Tetragonal Fe5Te4 from first principles

Fe5Te4 was modelled from Ti5Te4 (I4/m) by replacing Ti by Fe.

How was it computed?
PBEsol: plane-wave DFT (VASP), gave the structure
HSE06: hybrid DFT (VASP), at the PBEsol geometry
MACE-MPA-0: machine-learned potential, relaxed for itself

Computing times, on virtual CPUs of a shared Intel Xeon server
Method | k-points | One run
PBEsol (VASP) | 9×9×9 | not given
MVS (VASP) | 9×9×9 | not given
r2SCAN (VASP) | 9×9×9 | not given
HSE06 (VASP) | 8×8×8 | not given
MACE-MPA-0 | n/a | under 1 s on 1 CPU
PBEsol+DMFT (w2dynamics) | 10×10×10 | 9.4 min on 16 CPUs
One run is the wall time to compute the 9-atom cell from scratch, at fixed geometry with those k-points, plus any analysis of its bands, orbitals and charges, which differs between methods. HSE06 (VASP) takes its exact exchange from every second k-point along each axis. DMFT's k-points and times are for primitive cells, which can have fewer atoms, and one run covers its bands and all the iterations of its loop.

HSE06 tends to make a metal's bands too wide and its moments too large, so a GGA is often nearer to measurement. The density of states is a broadened average over interpolated bands, and can be 20% or more from the value at the Fermi level itself. Bulk Fe5Te4 was computed with parallel spins. At its relaxed geometry under PBEsol, one antiparallel start ends about 200 meV per magnetic atom higher, and no other order was tried.

Where are the atoms?
The crystal is tetragonal (I4/m). Its primitive cell in POSCAR format:
Fe5Te4
1.0
0 0 -3.8413
4.6064 -4.6064 -1.9206
-4.6064 -4.6064 1.9206
Fe Te
5 4
Direct
0 0 0
0.5869 0.0765 0.2504
0.4131 0.9235 0.7496
0.6634 0.7496 0.0765
0.3366 0.2504 0.9235
0.7219 0.1998 0.6435
0.2781 0.8002 0.3565
0.9217 0.3565 0.1998
0.0783 0.6435 0.8002

What does the calculation predict?
Property | PBEsol | HSE06 | MACE-MPA-0
Formation energy (eV/atom) | −0.044 | n/a | −0.047
Spin moment per atom (μB) | 1.26 | 1.56 | n/a
Volume per atom (Å³) | 18.11 | n/a | 20.07
Bulk modulus (GPa) | n/a | n/a | 53
Density of states at E_F (states/eV per atom) | 0.81 | 0.22 | n/a

It has no band gap in PBEsol, and the states at the Fermi level are mainly Fe d. It has none in HSE06 either. Dynamical mean-field theory (PBEsol+DMFT in w2dynamics; U = 6.6 eV and J = 0.82 eV on Fe d; a static U of 2 eV on Te p) describes the paramagnet at 600 K. Such results depend on U and J, and some true Mott insulators stay metals. The paramagnet is a metal whose quasiparticles are damped, so its mass enhancement is rough. It has a mass enhancement of 3.7 and unscreened d moments of up to 1.6 μB.

What is known of its stability?
At 0 K, MACE-MPA-0 finds no imaginary vibration in a supercell of 18 atoms.